Ba3CuVO6 (C2/c)

The starting structure is that of Sr3CuRhO6 (C2/c), with Rh replaced by V, and Sr replaced by Ba.

VASP relaxed the atoms and the lattice in PBE+U, with PBE PAW potentials (O, V_pv, Cu, Ba_sv_GW), a 520 eV cutoff, Gaussian smearing of 0.05 eV, U = 3.25 eV on V d and 3×3×3 k-points along the computed cell's own vectors. r2SCAN was run once at that geometry, with no U, from the same starting spins. The spins are collinear and spin–orbit coupling is left out, so no moment has an orbital part. An atom's moment is the part within a sphere round it, so the atoms' moments needn't add up to the cell's. In a test, such moments on V to Ni lay typically 0.2 to 0.4 μB from measured ordered moments. In a test, a search of spin orders like the one below ended with antiparallel spins for three in four known antiferromagnets, and with parallel ones for seven in eight ferromagnets.

Computing times, on virtual CPUs of a shared Intel Xeon server
Method | k-points | Work | Runs | Total CPU time
PBE+U (VASP) | 3×3×3 | 1 cell of 22 atoms, relaxed | 4 | 2.7 h
r2SCAN (VASP) | 3×3×3 | 1 cell of 22 atoms, fixed geometry | 1 | 62 min
A total includes any relaxation, mostly from another method's geometry, and further runs for band edges, spin states, other properties or references, whose cells and meshes can differ.

The PBE+U formation energy is against the pure elements, each relaxed by the same method but with no U on V. It includes the fitted corrections of Wang et al. (2021) that the Materials Project uses: −0.687 eV for each O and −1.700 eV for each V. In a test on known compounds, such values lay typically 0.05 eV per atom from measured enthalpies, and over 0.18 in one case of ten. It doesn't show whether the crystal is stable against other compounds.

The crystal is monoclinic, C2/c (No. 15), with a = 9.592 Å, b = 10.289 Å, c = 7.072 Å, β = 94.5°. These and the sites are of the conventional cell, and the computed one has 22 atoms.

Element | Site | Position | Spin moment in PBE+U (μB) | Spin moment in r2SCAN (μB)
O | 8f | 0.0601, 0.3314, 0.0304 | 0.10 | 0.10
O | 8f | 0.3443, 0.4106, 0.0657 | −0.03 | −0.04
O | 8f | 0.2887, 0.1872, 0.2738 | 0.10 | 0.10
V | 4c | 1/4, 1/4, 0 | 1.00 | 0.97
Cu | 4e | 0, 0.6924, 1/4 | 0.52 | 0.58
Ba | 4e | 0, 0.1016, 1/4 | 0.00 | 0.00
Ba | 8f | 0.1802, 0.4231, 0.3821 | 0.00 | 0.00

Property | Method and value
Net spin moment of the 22-atom cell | PBE+U gives 4.00 μB, r2SCAN gives 4.00 μB
Formation energy | PBE+U gives −2.567 eV/atom
Volume | PBE+U gives 15.81 Å³ per atom

In PBE+U the state given has parallel spins, and a gap at the computed k-points. Its spins started with sizes of 3 μB on V and 1 μB on Cu. The crystal was first relaxed from a start with parallel spins, and two other patterns of signs were then tried at that geometry. The first state is the one given. The nearest other had antiparallel spins that don't cancel, with a net moment of 2.00 μB for this cell, and lay 3 meV per atom of Cu or V above it. So small a difference leaves the true order open. The relaxation kept the symmetry of the atoms and their starting spins. Any distortions of under 0.02 Å were then averaged out.